Crystal record: Na4MoWO8 (F-43m)

Na4MoWO8 was built from Na2MoO4 (Fd-3m) by replacing 50% of the Mo by W in an ordered pattern.

ABINIT relaxed the cell in PBE, with PseudoDojo v0.4.1 norm-conserving pseudopotentials, a 46 Ha cutoff and 0.02 eV Gaussian smearing. That geometry also served for the hybrid HSE06@PBE (GPAW) and r2SCAN (VASP). A copy was also relaxed with the machine-learned potential PET-OMat-S.

Computing times, on virtual CPUs of a shared server
Method | k-points | One run
PBE (ABINIT) | 5×5×5 | 12 min on 8 CPUs
r2SCAN (VASP) | 5×5×5 | not given
HSE06@PBE (GPAW) | 3×3×3 | not given
PET-OMat-S | n/a | under 1 s on 1 CPU
One run is the wall time to compute the 14-atom cell from scratch, at fixed geometry with those k-points, plus any analysis of its bands, orbitals and charges, which differs between methods.

Spin-orbit coupling is left out of the properties listed below, though the crystal holds W.

data_Na4MoWO8
_symmetry_space_group_name_H-M 'F-43m'
_symmetry_Int_Tables_number 216
_cell_length_a 9.227
_cell_length_b 9.227
_cell_length_c 9.227
_cell_angle_alpha 90
_cell_angle_beta 90
_cell_angle_gamma 90
loop_
_atom_site_label
_atom_site_fract_x
_atom_site_fract_y
_atom_site_fract_z
O1 0.1383 0.1383 0.1383
O2 0.1124 0.1124 0.6124
Na1 0.1253 0.1253 0.8747
W1 0 0 0.5
Mo1 0.25 0.25 0.25

Na has 6 O at 2.43 to 2.44 Å; Mo has 4 O at 1.78 Å; W has 4 O at 1.80 Å.

Property | Method and value
Band gap (eV) | PBE gives 4.45, HSE06@PBE gives 6.30, r2SCAN gives 4.84
Formation energy (eV/atom) | PBE gives −2.114
Volume per atom (Å³) | PBE gives 14.03, PET-OMat-S gives 14.10
Bulk modulus (GPa) | PET-OMat-S gives 52
Harmonic-mean hole mass (m_e) | r2SCAN gives 4.96

In PBE the gap is indirect; the valence edge is mainly O p; the conduction edge is mainly Mo d and O p.

At 0 K, PET-OMat-S finds no imaginary vibration at the zone centre.